Crystal record: CsLi5Bi2 (P3m1)

This crystal was built from CsNa5Bi2 (P3m1) by replacing Na by Li.

The geometry is from PBEsol (GPAW, 500 eV cutoff) under symmetry constraints. Values from the hybrid HSE06 (VASP) and the machine-learned potential PET-MAD-S 1.6+D3(BJ) follow a separate relaxation.

Computing times, on virtual CPUs of a shared AMD EPYC server
Method | k-points | One run
PBEsol (GPAW) | 5×5×2 | 28 s on 2 CPUs
r2SCAN (GPAW) | 5×5×2 | 1.9 min on 2 CPUs
TASK (VASP) | 5×5×2 | not given
B1WC (VASP) | 3×3×1 | not given
HSE06 (VASP) | 4×4×2 | not given
PET-MAD-S 1.6+D3(BJ) | n/a | under 1 s on 1 CPU
One run is the wall time to compute the 8-atom cell from scratch, at fixed geometry with those k-points, plus any analysis of its bands, orbitals and charges, which differs between methods. Semilocal runs correct the energies, forces and stresses of HSE06 (VASP) for a coarse k-mesh, and a single run's time leaves them out.

Spin-orbit coupling is left out of the properties listed below, though the crystal holds Bi. The HSE06 k-mesh is coarse, which can put its gap about 0.1 eV off.

Band gap (eV): PBEsol gives 0.00, HSE06 gives 0.36
Formation energy (eV/atom): PBEsol gives −0.489, HSE06 gives −0.559, PET-MAD-S 1.6+D3(BJ) gives −0.584
Volume per atom (Å³): PBEsol gives 28.04, HSE06 gives 28.49, PET-MAD-S 1.6+D3(BJ) gives 27.53
Bulk modulus (GPa): PBEsol gives 16, PET-MAD-S 1.6+D3(BJ) gives 17

It has no band gap in PBEsol. TASK in the program VASP disagrees on the band gap, giving 1.46 eV.

At 0 K, PBEsol finds no imaginary vibration at the zone centre, though local-orbital LDA in the program SIESTA finds almost no stiffness against one strain.

The crystal is trigonal (P3m1). Its primitive cell in JSON:
{"lattice_angstrom": [[4.8291, 0.0, 0.0], [-2.4146, 4.1821, 0.0], [0.0, 0.0, 11.1064]], "species": ["Li", "Li", "Li", "Li", "Li", "Cs", "Bi", "Bi"], "fractional": [[0.0, 0.0, 0.3425], [0.3333, 0.6667, 0.4772], [0.3333, 0.6667, 0.7109], [0.6667, 0.3333, 0.2654], [0.6667, 0.3333, 0.5976], [0.0, 0.0, 0.0009], [0.0, 0.0, 0.626], [0.3333, 0.6667, 0.2323]]}